Relaxed structures: TiSi2TaC4

A uniaxial stress strained TiSi2TaC4 along [0001]. Positive strain is tensile. Indices refer to the conventional cell of the ordered crystal (P3m1). The atoms and the rest of the lattice relaxed, so that the only stress is the imposed one.

TiSi2TaC4 (P3m1), -1.5% uniaxial strain along [0001], relaxed in PBE (GPAW):
{"group": "P3m1", "cell": {"a": 3.243, "c": 10.649}, "sites": [["C", "1a", 0, 0, 0.2697], ["C", "1b", "1/3", "2/3", 0.5024], ["C", "1b", "1/3", "2/3", 0.9951], ["C", "1c", "2/3", "1/3", 0.7323], ["Si", "1b", "1/3", "2/3", 0.3229], ["Si", "1c", "2/3", "1/3", 0.5581], ["Ta", "1a", 0, 0, 0.0683], ["Ti", "1b", "1/3", "2/3", 0.7992]]}

TiSi2TaC4 (P3m1), +1.5% uniaxial strain along [0001], relaxed in PBE (GPAW):
{"group": "P3m1", "cell": {"a": 3.219, "c": 10.973}, "sites": [["C", "1a", 0, 0, 0.2695], ["C", "1b", "1/3", "2/3", 0.5008], ["C", "1b", "1/3", "2/3", 0.995], ["C", "1c", "2/3", "1/3", 0.7292], ["Si", "1b", "1/3", "2/3", 0.3241], ["Si", "1c", "2/3", "1/3", 0.5574], ["Ta", "1a", 0, 0, 0.0711], ["Ti", "1b", "1/3", "2/3", 0.8009]]}

TiSi2TaC4 (P3m1), +3% uniaxial strain along [0001], relaxed in PBE (GPAW):
{"group": "P3m1", "cell": {"a": 3.209, "c": 11.135}, "sites": [["C", "1a", 0, 0, 0.2694], ["C", "1b", "1/3", "2/3", 0.5003], ["C", "1b", "1/3", "2/3", 0.995], ["C", "1c", "2/3", "1/3", 0.728], ["Si", "1b", "1/3", "2/3", 0.3246], ["Si", "1c", "2/3", "1/3", 0.5571], ["Ta", "1a", 0, 0, 0.0723], ["Ti", "1b", "1/3", "2/3", 0.8014]]}

TiSi2TaC4 (P3m1), +3% uniaxial strain along [0001], other dimensions held, relaxed in PBE (GPAW):
{"group": "P3m1", "cell": {"a": 3.231, "c": 11.135}, "sites": [["C", "1a", 0, 0, 0.2691], ["C", "1b", "1/3", "2/3", 0.5004], ["C", "1b", "1/3", "2/3", 0.9956], ["C", "1c", "2/3", "1/3", 0.7285], ["Si", "1b", "1/3", "2/3", 0.3243], ["Si", "1c", "2/3", "1/3", 0.5573], ["Ta", "1a", 0, 0, 0.0716], ["Ti", "1b", "1/3", "2/3", 0.8011]]}
